Relaxed structures: NaBC

Biaxial strain was applied to NaBC in the (0001) plane. Positive strain is tensile. The atoms and the rest of the lattice relaxed, so that the only stress is the imposed one.

NaBC (P63/mmc), relaxed in TM (VASP):
{"group": "P6_3/mmc", "cell": {"a": 2.808, "c": 8.261}, "sites": [["B", "2c", "1/3", "2/3", 0.25], ["C", "2d", "1/3", "2/3", 0.75], ["Na", "2a", 0, 0, 0]]}

NaBC (P63/mmc), -3% biaxial strain in the (0001) plane, relaxed in r2SCAN (our DFT code):
{"group": "P6_3/mmc", "cell": {"a": 2.723, "c": 8.322}, "sites": [["B", "2c", "1/3", "2/3", 0.25], ["C", "2d", "1/3", "2/3", 0.75], ["Na", "2a", 0, 0, 0]]}

NaBC (P63/mmc), -3% biaxial strain in the (0001) plane, relaxed in PBEsol (VASP):
{"group": "P6_3/mmc", "cell": {"a": 2.724, "c": 8.322}, "sites": [["B", "2c", "1/3", "2/3", 0.25], ["C", "2d", "1/3", "2/3", 0.75], ["Na", "2a", 0, 0, 0]]}

NaBC (P63/mmc), -3% biaxial strain in the (0001) plane, relaxed in LDA (our DFT code):
{"group": "P6_3/mmc", "cell": {"a": 2.699, "c": 8.165}, "sites": [["B", "2c", "1/3", "2/3", 0.25], ["C", "2d", "1/3", "2/3", 0.75], ["Na", "2a", 0, 0, 0]]}

NaBC (P63/mmc), -3% biaxial strain in the (0001) plane, relaxed in TM (VASP):
{"group": "P6_3/mmc", "cell": {"a": 2.723, "c": 8.254}, "sites": [["B", "2c", "1/3", "2/3", 0.25], ["C", "2d", "1/3", "2/3", 0.75], ["Na", "2a", 0, 0, 0]]}

NaBC (P63/mmc), -3% biaxial strain in the (0001) plane, relaxed in r2SCAN+D3(BJ)-ATM (our DFT code):
{"group": "P6_3/mmc", "cell": {"a": 2.716, "c": 8.276}, "sites": [["B", "2c", "1/3", "2/3", 0.25], ["C", "2d", "1/3", "2/3", 0.75], ["Na", "2a", 0, 0, 0]]}

NaBC (P63/mmc), -1.5% biaxial strain in the (0001) plane, relaxed in r2SCAN (our DFT code):
{"group": "P6_3/mmc", "cell": {"a": 2.765, "c": 8.318}, "sites": [["B", "2c", "1/3", "2/3", 0.25], ["C", "2d", "1/3", "2/3", 0.75], ["Na", "2a", 0, 0, 0]]}

NaBC (P63/mmc), -1.5% biaxial strain in the (0001) plane, relaxed in PBEsol (VASP):
{"group": "P6_3/mmc", "cell": {"a": 2.766, "c": 8.317}, "sites": [["B", "2c", "1/3", "2/3", 0.25], ["C", "2d", "1/3", "2/3", 0.75], ["Na", "2a", 0, 0, 0]]}

NaBC (P63/mmc), -1.5% biaxial strain in the (0001) plane, relaxed in LDA (our DFT code):
{"group": "P6_3/mmc", "cell": {"a": 2.74, "c": 8.157}, "sites": [["B", "2c", "1/3", "2/3", 0.25], ["C", "2d", "1/3", "2/3", 0.75], ["Na", "2a", 0, 0, 0]]}

NaBC (P63/mmc), -1.5% biaxial strain in the (0001) plane, relaxed in TM (VASP):
{"group": "P6_3/mmc", "cell": {"a": 2.766, "c": 8.247}, "sites": [["B", "2c", "1/3", "2/3", 0.25], ["C", "2d", "1/3", "2/3", 0.75], ["Na", "2a", 0, 0, 0]]}

NaBC (P63/mmc), -1.5% biaxial strain in the (0001) plane, relaxed in r2SCAN+D3(BJ)-ATM (our DFT code):
{"group": "P6_3/mmc", "cell": {"a": 2.758, "c": 8.271}, "sites": [["B", "2c", "1/3", "2/3", 0.25], ["C", "2d", "1/3", "2/3", 0.75], ["Na", "2a", 0, 0, 0]]}

NaBC (P63/mmc), +1.5% biaxial strain in the (0001) plane, relaxed in r2SCAN (our DFT code):
{"group": "P6_3/mmc", "cell": {"a": 2.849, "c": 8.306}, "sites": [["B", "2c", "1/3", "2/3", 0.25], ["C", "2d", "1/3", "2/3", 0.75], ["Na", "2a", 0, 0, 0]]}

NaBC (P63/mmc), +1.5% biaxial strain in the (0001) plane, relaxed in PBEsol (VASP):
{"group": "P6_3/mmc", "cell": {"a": 2.85, "c": 8.303}, "sites": [["B", "2c", "1/3", "2/3", 0.25], ["C", "2d", "1/3", "2/3", 0.75], ["Na", "2a", 0, 0, 0]]}

NaBC (P63/mmc), +1.5% biaxial strain in the (0001) plane, relaxed in LDA (our DFT code):
{"group": "P6_3/mmc", "cell": {"a": 2.824, "c": 8.138}, "sites": [["B", "2c", "1/3", "2/3", 0.25], ["C", "2d", "1/3", "2/3", 0.75], ["Na", "2a", 0, 0, 0]]}

NaBC (P63/mmc), +1.5% biaxial strain in the (0001) plane, relaxed in TM (VASP):
{"group": "P6_3/mmc", "cell": {"a": 2.85, "c": 8.241}, "sites": [["B", "2c", "1/3", "2/3", 0.25], ["C", "2d", "1/3", "2/3", 0.75], ["Na", "2a", 0, 0, 0]]}

NaBC (P63/mmc), +1.5% biaxial strain in the (0001) plane, relaxed in r2SCAN+D3(BJ)-ATM (our DFT code):
{"group": "P6_3/mmc", "cell": {"a": 2.842, "c": 8.257}, "sites": [["B", "2c", "1/3", "2/3", 0.25], ["C", "2d", "1/3", "2/3", 0.75], ["Na", "2a", 0, 0, 0]]}

NaBC (P63/mmc), +3% biaxial strain in the (0001) plane, relaxed in r2SCAN (our DFT code):
{"group": "P6_3/mmc", "cell": {"a": 2.891, "c": 8.298}, "sites": [["B", "2c", "1/3", "2/3", 0.25], ["C", "2d", "1/3", "2/3", 0.75], ["Na", "2a", 0, 0, 0]]}

NaBC (P63/mmc), +3% biaxial strain in the (0001) plane, relaxed in PBEsol (VASP):
{"group": "P6_3/mmc", "cell": {"a": 2.892, "c": 8.294}, "sites": [["B", "2c", "1/3", "2/3", 0.25], ["C", "2d", "1/3", "2/3", 0.75], ["Na", "2a", 0, 0, 0]]}

NaBC (P63/mmc), +3% biaxial strain in the (0001) plane, relaxed in LDA (our DFT code):
{"group": "P6_3/mmc", "cell": {"a": 2.866, "c": 8.127}, "sites": [["B", "2c", "1/3", "2/3", 0.25], ["C", "2d", "1/3", "2/3", 0.75], ["Na", "2a", 0, 0, 0]]}

NaBC (P63/mmc), +3% biaxial strain in the (0001) plane, relaxed in TM (VASP):
{"group": "P6_3/mmc", "cell": {"a": 2.892, "c": 8.22}, "sites": [["B", "2c", "1/3", "2/3", 0.25], ["C", "2d", "1/3", "2/3", 0.75], ["Na", "2a", 0, 0, 0]]}

NaBC (P63/mmc), +3% biaxial strain in the (0001) plane, relaxed in r2SCAN+D3(BJ)-ATM (our DFT code):
{"group": "P6_3/mmc", "cell": {"a": 2.884, "c": 8.248}, "sites": [["B", "2c", "1/3", "2/3", 0.25], ["C", "2d", "1/3", "2/3", 0.75], ["Na", "2a", 0, 0, 0]]}

NaBC (P63/mmc), +3% biaxial strain in the (0001) plane, other dimensions held, relaxed in r2SCAN (our DFT code):
{"group": "P6_3/mmc", "cell": {"a": 2.891, "c": 8.313}, "sites": [["B", "2c", "1/3", "2/3", 0.25], ["C", "2d", "1/3", "2/3", 0.75], ["Na", "2a", 0, 0, 0]]}

NaBC (P63/mmc), +3% biaxial strain in the (0001) plane, other dimensions held, relaxed in PBEsol (VASP):
{"group": "P6_3/mmc", "cell": {"a": 2.892, "c": 8.311}, "sites": [["B", "2c", "1/3", "2/3", 0.25], ["C", "2d", "1/3", "2/3", 0.75], ["Na", "2a", 0, 0, 0]]}

NaBC (P63/mmc), +3% biaxial strain in the (0001) plane, other dimensions held, relaxed in LDA (our DFT code):
{"group": "P6_3/mmc", "cell": {"a": 2.866, "c": 8.149}, "sites": [["B", "2c", "1/3", "2/3", 0.25], ["C", "2d", "1/3", "2/3", 0.75], ["Na", "2a", 0, 0, 0]]}

NaBC (P63/mmc), +3% biaxial strain in the (0001) plane, other dimensions held, relaxed in TM (VASP):
{"group": "P6_3/mmc", "cell": {"a": 2.892, "c": 8.26}, "sites": [["B", "2c", "1/3", "2/3", 0.25], ["C", "2d", "1/3", "2/3", 0.75], ["Na", "2a", 0, 0, 0]]}

NaBC (P63/mmc), +3% biaxial strain in the (0001) plane, other dimensions held, relaxed in r2SCAN+D3(BJ)-ATM (our DFT code):
{"group": "P6_3/mmc", "cell": {"a": 2.884, "c": 8.265}, "sites": [["B", "2c", "1/3", "2/3", 0.25], ["C", "2d", "1/3", "2/3", 0.75], ["Na", "2a", 0, 0, 0]]}
